Computed properties of RhPt4Ag3 (P3m1)

RhPt4Ag3 was modelled from IrCo4Ag3 (P3m1; itself made from Co by substitution) by replacing Co by Pt, then replacing Ir by Rh.

PBEsol: plane-wave DFT (VASP), gave the structure
MACE-MPA-0: machine-learned potential, relaxed for itself
MS-B86bl: meta-GGA DFT (VASP), at the PBEsol geometry

Computing times, on virtual CPUs of a shared AMD EPYC server
Method | k-points | One run
PBEsol (VASP) | 16×16×2 | not given
MS-B86bl (VASP) | 16×16×2 | not given
MACE-MPA-0 | n/a | under 1 s on 1 CPU
PBEsol+DMFT (w2dynamics) | 18×18×2 | 7.9 min on 8 CPUs
One run is the wall time to compute the 8-atom cell from scratch, at fixed geometry with those k-points, plus any analysis of its bands, orbitals and charges, which differs between methods. DMFT's k-points and times are for primitive cells, which can have fewer atoms, and one run covers its bands and all the iterations of its loop.

MS-B86bl is a meta-GGA “made simple”, meant for molecules on metals. The spins were started parallel, and another order may lie lower.

{"space_group": "P3m1 (No. 156)", "abc_angstrom": [2.755, 2.755, 18.701], "angles": [90, 90, 120], "sites": [["Pt", "1b", 0.3333, 0.6667, 0.066], ["Pt", "1c", 0.6667, 0.3333, 0.1911], ["Pt", "1b", 0.3333, 0.6667, 0.3153], ["Pt", "1c", 0.6667, 0.3333, 0.4394], ["Ag", "1c", 0.6667, 0.3333, 0.6815], ["Ag", "1b", 0.3333, 0.6667, 0.8107], ["Ag", "1c", 0.6667, 0.3333, 0.9394], ["Rh", "1b", 0.3333, 0.6667, 0.5567]]}

Property | PBEsol | MACE-MPA-0 | MS-B86bl
Formation energy (eV/atom) | 0.074 | 0.066 | n/a
Spin moment per atom (μB) | 0.10 | n/a | 0.11
Volume per atom (Å³) | 15.37 | 16.29 | n/a
Bulk modulus (GPa) | n/a | 154 | n/a

It has no band gap in PBEsol, and the states at the Fermi level are mainly Pt d and Rh d. In Quantum ESPRESSO, PBEsol converged to another spin state. r2SCAN in the program GPAW has no result, as it didn't converge within the allowed steps. Dynamical mean-field theory (PBEsol+DMFT in w2dynamics; U = 4.5 eV and J = 0.67 eV on Rh d) describes the paramagnet at 600 K. Such results depend on U and J. The paramagnet is a Fermi liquid. It has a mass enhancement of 1.1 and no large unscreened d moment.

At 0 K, MACE-MPA-0 finds no imaginary vibration in a supercell of 32 atoms. In PBEsol it is unstable against its elements.